Relaxed structures: BN

Biaxial strain was applied to BN in the (0001) plane. Positive strain is tensile. The atoms and the rest of the lattice relaxed, so that the only stress is the imposed one.

BN (P63/mmc), -0.5% biaxial strain in the (0001) plane, relaxed in rev-vdW-DF2 (VASP):
{"group": "P6_3/mmc", "cell": {"a": 2.497, "c": 6.543}, "sites": [["B", "2b", 0, 0, 0.25], ["N", "2d", "1/3", "2/3", 0.75]]}

BN (P63/mmc), -1.5% biaxial strain in the (0001) plane, other dimensions held, relaxed in rev-vdW-DF2 (VASP):
{"group": "P6_3/mmc", "cell": {"a": 2.472, "c": 6.548}, "sites": [["B", "2b", 0, 0, 0.25], ["N", "2d", "1/3", "2/3", 0.75]]}
